Relaxed structures: Pb4SSeTe2

In Pb4SSeTe2, every Pb atom was replaced by Mg, Zn, Ge or Sn. Each began in the structure of Pb4SSeTe2, and the atoms and the lattice relaxed within its symmetry.

Pb4SSeTe2 (C2/m), relaxed in AM05 (SIESTA):
{"group": "C2/m", "cell": {"a": 14.687, "b": 4.43, "c": 7.669, "beta": 100.01}, "sites": [["Pb", "4i", 0.1132, 0, 0.3785], ["Pb", "4i", 0.1162, 0.5, 0.8644], ["S", "2d", 0, 0.5, 0.5], ["Se", "2a", 0, 0, 0], ["Te", "4i", 0.2462, 0.5, 0.2493]]}

Mg4SSeTe2 (C2/m), relaxed in PBEsol (VASP):
{"group": "C2/m", "cell": {"a": 13.192, "b": 3.971, "c": 6.88, "beta": 100.06}, "sites": [["Mg", "4i", 0.1125, 0, 0.3797], ["Mg", "4i", 0.1154, 0.5, 0.8621], ["S", "2d", 0, 0.5, 0.5], ["Se", "2a", 0, 0, 0], ["Te", "4i", 0.2481, 0.5, 0.2503]]}

Mg4SSeTe2 (C2/m), relaxed in AM05 (SIESTA):
{"group": "C2/m", "cell": {"a": 13.274, "b": 4.005, "c": 6.939, "beta": 100.07}, "sites": [["Mg", "4i", 0.1129, 0, 0.3801], ["Mg", "4i", 0.1157, 0.5, 0.8622], ["S", "2d", 0, 0.5, 0.5], ["Se", "2a", 0, 0, 0], ["Te", "4i", 0.2481, 0.5, 0.2499]]}

Zn4SSeTe2 (C2/m), unstable to distortion according to a learned potential, relaxed in PBEsol (VASP):
{"group": "C2/m", "cell": {"a": 12.999, "b": 3.78, "c": 6.56, "beta": 99.7}, "sites": [["S", "2d", 0, 0.5, 0.5], ["Se", "2a", 0, 0, 0], ["Te", "4i", 0.2495, 0, 0.7472], ["Zn", "4i", 0.1091, 0, 0.3806], ["Zn", "4i", 0.113, 0.5, 0.8594]]}

Zn4SSeTe2 (C2/m), unstable to distortion according to a learned potential, relaxed in AM05 (SIESTA):
{"group": "C2/m", "cell": {"a": 12.886, "b": 3.778, "c": 6.545, "beta": 99.8}, "sites": [["S", "2d", 0, 0.5, 0.5], ["Se", "2a", 0, 0, 0], ["Te", "4i", 0.2489, 0.5, 0.2516], ["Zn", "4i", 0.1094, 0, 0.3815], ["Zn", "4i", 0.1136, 0.5, 0.8591]]}

Ge4SSeTe2 (C2/m), unstable to distortion according to a learned potential, relaxed in r2SCAN (VASP):
{"group": "C2/m", "cell": {"a": 13.399, "b": 4.066, "c": 7.043, "beta": 100.1}, "sites": [["Ge", "4i", 0.1137, 0, 0.3782], ["Ge", "4i", 0.1156, 0.5, 0.8645], ["S", "2d", 0, 0.5, 0.5], ["Se", "2a", 0, 0, 0], ["Te", "4i", 0.2468, 0.5, 0.2494]]}

Ge4SSeTe2 (C2/m), unstable to distortion according to a learned potential, relaxed in PBEsol (VASP):
{"group": "C2/m", "cell": {"a": 13.259, "b": 4.024, "c": 6.966, "beta": 100.07}, "sites": [["Ge", "4i", 0.1127, 0, 0.3786], ["Ge", "4i", 0.1151, 0.5, 0.8636], ["S", "2d", 0, 0.5, 0.5], ["Se", "2a", 0, 0, 0], ["Te", "4i", 0.2463, 0.5, 0.2492]]}

Ge4SSeTe2 (C2/m), unstable to distortion according to a learned potential, relaxed in AM05 (SIESTA):
{"group": "C2/m", "cell": {"a": 13.365, "b": 4.058, "c": 7.021, "beta": 100.05}, "sites": [["Ge", "4i", 0.1127, 0, 0.3791], ["Ge", "4i", 0.1158, 0.5, 0.8635], ["S", "2d", 0, 0.5, 0.5], ["Se", "2a", 0, 0, 0], ["Te", "4i", 0.2461, 0.5, 0.2492]]}

Sn4SSeTe2 (C2/m), relaxed in r2SCAN (VASP):
{"group": "C2/m", "cell": {"a": 14.344, "b": 4.352, "c": 7.528, "beta": 100.05}, "sites": [["S", "2d", 0, 0.5, 0.5], ["Se", "2a", 0, 0, 0], ["Sn", "4i", 0.1129, 0, 0.3779], ["Sn", "4i", 0.1157, 0.5, 0.865], ["Te", "4i", 0.2465, 0.5, 0.2494]]}

Sn4SSeTe2 (C2/m), relaxed in PBEsol (VASP):
{"group": "C2/m", "cell": {"a": 14.146, "b": 4.3, "c": 7.44, "beta": 100.08}, "sites": [["S", "2d", 0, 0.5, 0.5], ["Se", "2a", 0, 0, 0], ["Sn", "4i", 0.1122, 0, 0.3785], ["Sn", "4i", 0.1151, 0.5, 0.8641], ["Te", "4i", 0.246, 0.5, 0.2491]]}

Sn4SSeTe2 (C2/m), relaxed in AM05 (SIESTA):
{"group": "C2/m", "cell": {"a": 14.278, "b": 4.332, "c": 7.496, "beta": 100.07}, "sites": [["S", "2d", 0, 0.5, 0.5], ["Se", "2a", 0, 0, 0], ["Sn", "4i", 0.1126, 0, 0.3789], ["Sn", "4i", 0.1159, 0.5, 0.864], ["Te", "4i", 0.2459, 0.5, 0.2492]]}

Sn4SSeTe2 (C2/m), held on the lattice of Pb4SSeTe2, relaxed in r2SCAN (VASP):
{"group": "C2/m", "cell": {"a": 14.763, "b": 4.458, "c": 7.721, "beta": 100.03}, "sites": [["S", "2d", 0, 0.5, 0.5], ["Se", "2a", 0, 0, 0], ["Sn", "4i", 0.1134, 0, 0.3775], ["Sn", "4i", 0.116, 0.5, 0.8656], ["Te", "4i", 0.247, 0.5, 0.2496]]}

Sn4SSeTe2 (C2/m), held on the lattice of Pb4SSeTe2, relaxed in PBEsol (VASP):
{"group": "C2/m", "cell": {"a": 14.568, "b": 4.399, "c": 7.618, "beta": 100.04}, "sites": [["S", "2d", 0, 0.5, 0.5], ["Se", "2a", 0, 0, 0], ["Sn", "4i", 0.1128, 0, 0.3781], ["Sn", "4i", 0.1156, 0.5, 0.8649], ["Te", "4i", 0.2466, 0.5, 0.2494]]}

Sn4SSeTe2 (C2/m), held on the lattice of Pb4SSeTe2, relaxed in AM05 (SIESTA):
{"group": "C2/m", "cell": {"a": 14.685, "b": 4.43, "c": 7.67, "beta": 100.01}, "sites": [["S", "2d", 0, 0.5, 0.5], ["Se", "2a", 0, 0, 0], ["Sn", "4i", 0.1129, 0, 0.3782], ["Sn", "4i", 0.1163, 0.5, 0.8649], ["Te", "4i", 0.2465, 0.5, 0.2498]]}
